Relaxed structures: Ca5Zn3

In Ca5Zn3, one Zn atom in 12 (site 2 of 3) was replaced by Mg, Ga or Ag. All runs used one cell of 32 atoms, in which the atoms and the lattice relaxed.

Ca5Zn3 (Fmmm), relaxed in HSE06:
{"group": "Fmmm", "cell": {"a": 11.158, "b": 11.169, "c": 15.753}, "sites": [["Ca", "8e", 0.25, 0.25, 0], ["Ca", "16m", 0, 0.1715, 0.3527], ["Ca", "16n", 0.1717, 0, 0.1471], ["Zn", "8f", 0.25, 0.25, 0.25], ["Zn", "8g", 0.1155, 0, 0.5], ["Zn", "8h", 0, 0.1155, 0]]}

Mg substituting for Zn (site 2 of 3) in Ca5Zn3 (Fmmm), 1 in 12, relaxed in r2SCAN:
{"group": "Cmm2", "cell": {"a": 11.052, "b": 15.706, "c": 11.032}, "sites": [["Ca", "4d", 0.2401, 0, 0.4947], ["Ca", "4d", 0.2492, 0, 0.0018], ["Ca", "4e", 0, 0.1465, 0.9235], ["Ca", "4e", 0, 0.1487, 0.5796], ["Ca", "4e", 0, 0.3491, 0.4152], ["Ca", "4e", 0, 0.353, 0.0765], ["Ca", "8f", 0.1718, 0.1477, 0.2484], ["Ca", "8f", 0.176, 0.3516, 0.754], ["Mg", "2b", 0, 0.5, 0.6333], ["Zn", "2a", 0, 0, 0.135], ["Zn", "2a", 0, 0, 0.3595], ["Zn", "2b", 0, 0.5, 0.8754], ["Zn", "4c", 0.25, 0.25, 0.0011], ["Zn", "4c", 0.25, 0.25, 0.5001], ["Zn", "4d", 0.1135, 0, 0.7498], ["Zn", "4d", 0.1135, 0.5, 0.2512]]}

Mg substituting for Zn (site 2 of 3) in Ca5Zn3 (Fmmm), 1 in 12, relaxed in PBEsol:
{"group": "Cmm2", "cell": {"a": 10.912, "b": 15.492, "c": 10.897}, "sites": [["Ca", "4d", 0.2405, 0, 0.4949], ["Ca", "4d", 0.2494, 0, 0.0017], ["Ca", "4e", 0, 0.1468, 0.9229], ["Ca", "4e", 0, 0.1488, 0.5801], ["Ca", "4e", 0, 0.3483, 0.4141], ["Ca", "4e", 0, 0.3525, 0.077], ["Ca", "8f", 0.1713, 0.1479, 0.2485], ["Ca", "8f", 0.1753, 0.3511, 0.7543], ["Mg", "2b", 0, 0.5, 0.6313], ["Zn", "2a", 0, 0, 0.1333], ["Zn", "2a", 0, 0, 0.3614], ["Zn", "2b", 0, 0.5, 0.8762], ["Zn", "4c", 0.25, 0.25, 0.0013], ["Zn", "4c", 0.25, 0.25, 0.5004], ["Zn", "4d", 0.1151, 0.5, 0.251], ["Zn", "4d", 0.1153, 0, 0.7498]]}

Mg substituting for Zn (site 2 of 3) in Ca5Zn3 (Fmmm), 1 in 12, relaxed in HSE06:
{"group": "Cmm2", "cell": {"a": 11.219, "b": 15.834, "c": 11.212}, "sites": [["Ca", "4d", 0.2422, 0, 0.4958], ["Ca", "4d", 0.2495, 0, 0.0012], ["Ca", "4e", 0, 0.1467, 0.9224], ["Ca", "4e", 0, 0.1483, 0.58], ["Ca", "4e", 0, 0.3494, 0.4151], ["Ca", "4e", 0, 0.3529, 0.0775], ["Ca", "8f", 0.1712, 0.1476, 0.2487], ["Ca", "8f", 0.1746, 0.3515, 0.7537], ["Mg", "2b", 0, 0.5, 0.6321], ["Zn", "2a", 0, 0, 0.1337], ["Zn", "2a", 0, 0, 0.3621], ["Zn", "2b", 0, 0.5, 0.8752], ["Zn", "4c", 0.25, 0.25, 0.0009], ["Zn", "4c", 0.25, 0.25, 0.5002], ["Zn", "4d", 0.1153, 0.5, 0.2508], ["Zn", "4d", 0.1154, 0, 0.7499]]}

Ga substituting for Zn (site 2 of 3) in Ca5Zn3 (Fmmm), 1 in 12, relaxed in r2SCAN:
{"group": "Cmm2", "cell": {"a": 10.937, "b": 15.779, "c": 10.916}, "sites": [["Ca", "4d", 0.2496, 0, 0.9998], ["Ca", "4d", 0.2499, 0, 0.5011], ["Ca", "4e", 0, 0.147, 0.5763], ["Ca", "4e", 0, 0.1473, 0.9223], ["Ca", "4e", 0, 0.3525, 0.0783], ["Ca", "4e", 0, 0.3541, 0.4257], ["Ca", "8f", 0.1716, 0.3528, 0.7481], ["Ca", "8f", 0.1727, 0.1474, 0.2505], ["Ga", "2b", 0, 0.5, 0.6349], ["Zn", "2a", 0, 0, 0.136], ["Zn", "2a", 0, 0, 0.3634], ["Zn", "2b", 0, 0.5, 0.8646], ["Zn", "4c", 0.25, 0.25, 0.4998], ["Zn", "4c", 0.25, 0.25, 0.9998], ["Zn", "4d", 0.1128, 0, 0.7505], ["Zn", "4d", 0.114, 0.5, 0.25]]}

Ga substituting for Zn (site 2 of 3) in Ca5Zn3 (Fmmm), 1 in 12, relaxed in PBEsol:
{"group": "Cmm2", "cell": {"a": 10.821, "b": 15.533, "c": 10.788}, "sites": [["Ca", "4d", 0.2497, 0.5, 0.5011], ["Ca", "4d", 0.25, 0.5, 0.9996], ["Ca", "4e", 0, 0.1473, 0.5769], ["Ca", "4e", 0, 0.1474, 0.9218], ["Ca", "4e", 0, 0.3522, 0.0788], ["Ca", "4e", 0, 0.3535, 0.4248], ["Ca", "8f", 0.1709, 0.3524, 0.7483], ["Ca", "8f", 0.172, 0.1477, 0.2504], ["Ga", "2b", 0, 0.5, 0.6333], ["Zn", "2a", 0, 0, 0.134], ["Zn", "2a", 0, 0, 0.3652], ["Zn", "2b", 0, 0.5, 0.8664], ["Zn", "4c", 0.25, 0.25, 0.4995], ["Zn", "4c", 0.25, 0.25, 0.9999], ["Zn", "4d", 0.1148, 0, 0.7504], ["Zn", "4d", 0.1156, 0.5, 0.2502]]}

Ga substituting for Zn (site 2 of 3) in Ca5Zn3 (Fmmm), 1 in 12, relaxed in HSE06:
{"group": "Cmm2", "cell": {"a": 11.092, "b": 15.955, "c": 11.084}, "sites": [["Ca", "4d", 0.2491, 0.5, 0.5015], ["Ca", "4d", 0.2497, 0, 0.9994], ["Ca", "4e", 0, 0.1471, 0.5769], ["Ca", "4e", 0, 0.1475, 0.9213], ["Ca", "4e", 0, 0.3523, 0.079], ["Ca", "4e", 0, 0.3541, 0.426], ["Ca", "8f", 0.1704, 0.3526, 0.7476], ["Ca", "8f", 0.1721, 0.1474, 0.2506], ["Ga", "2b", 0, 0.5, 0.6344], ["Zn", "2a", 0, 0, 0.1341], ["Zn", "2a", 0, 0, 0.3657], ["Zn", "2b", 0, 0.5, 0.8658], ["Zn", "4c", 0.25, 0.25, 0.4998], ["Zn", "4c", 0.25, 0.25, 0.9997], ["Zn", "4d", 0.1143, 0, 0.7503], ["Zn", "4d", 0.1156, 0.5, 0.2498]]}

Ag substituting for Zn (site 2 of 3) in Ca5Zn3 (Fmmm), 1 in 12, relaxed in r2SCAN:
{"group": "Cmm2", "cell": {"a": 11.047, "b": 15.439, "c": 11.052}, "sites": [["Ag", "2b", 0, 0.5, 0.6319], ["Ca", "4d", 0.249, 0, 0.0007], ["Ca", "4d", 0.2495, 0, 0.4992], ["Ca", "4e", 0, 0.1469, 0.5783], ["Ca", "4e", 0, 0.1472, 0.9214], ["Ca", "4e", 0, 0.353, 0.0779], ["Ca", "4e", 0, 0.3531, 0.4212], ["Ca", "8f", 0.172, 0.1471, 0.2502], ["Ca", "8f", 0.1725, 0.3538, 0.7502], ["Zn", "2a", 0, 0, 0.1364], ["Zn", "2a", 0, 0, 0.364], ["Zn", "2b", 0, 0.5, 0.8695], ["Zn", "4c", 0.25, 0.25, 0.5009], ["Zn", "4c", 0.25, 0.25, 0.9995], ["Zn", "4d", 0.114, 0, 0.7499], ["Zn", "4d", 0.1141, 0.5, 0.2491]]}

Ag substituting for Zn (site 2 of 3) in Ca5Zn3 (Fmmm), 1 in 12, relaxed in PBEsol:
{"group": "Cmm2", "cell": {"a": 10.907, "b": 15.236, "c": 10.913}, "sites": [["Ag", "2b", 0, 0.5, 0.6309], ["Ca", "4d", 0.2489, 0, 0.0007], ["Ca", "4d", 0.2493, 0, 0.4991], ["Ca", "4e", 0, 0.1473, 0.5788], ["Ca", "4e", 0, 0.1476, 0.9208], ["Ca", "4e", 0, 0.3527, 0.0787], ["Ca", "4e", 0, 0.3531, 0.421], ["Ca", "8f", 0.1713, 0.1475, 0.2502], ["Ca", "8f", 0.1718, 0.3536, 0.75], ["Zn", "2a", 0, 0, 0.1347], ["Zn", "2a", 0, 0, 0.3656], ["Zn", "2b", 0, 0.5, 0.871], ["Zn", "4c", 0.25, 0.25, 0.5008], ["Zn", "4c", 0.25, 0.25, 0.9995], ["Zn", "4d", 0.1155, 0, 0.7499], ["Zn", "4d", 0.116, 0.5, 0.249]]}

Ag substituting for Zn (site 2 of 3) in Ca5Zn3 (Fmmm), 1 in 12, relaxed in HSE06:
{"group": "Cmm2", "cell": {"a": 11.205, "b": 15.638, "c": 11.215}, "sites": [["Ag", "2b", 0, 0.5, 0.6311], ["Ca", "4d", 0.2494, 0, 0.0004], ["Ca", "4d", 0.2498, 0.5, 0.4997], ["Ca", "4e", 0, 0.1469, 0.579], ["Ca", "4e", 0, 0.1471, 0.9206], ["Ca", "4e", 0, 0.353, 0.0784], ["Ca", "4e", 0, 0.353, 0.4209], ["Ca", "8f", 0.1715, 0.147, 0.2503], ["Ca", "8f", 0.1716, 0.3536, 0.7501], ["Zn", "2a", 0, 0, 0.1343], ["Zn", "2a", 0, 0, 0.3663], ["Zn", "2b", 0, 0.5, 0.8698], ["Zn", "4c", 0.25, 0.25, 0.5008], ["Zn", "4c", 0.25, 0.25, 0.9995], ["Zn", "4d", 0.1157, 0, 0.75], ["Zn", "4d", 0.1158, 0.5, 0.2491]]}
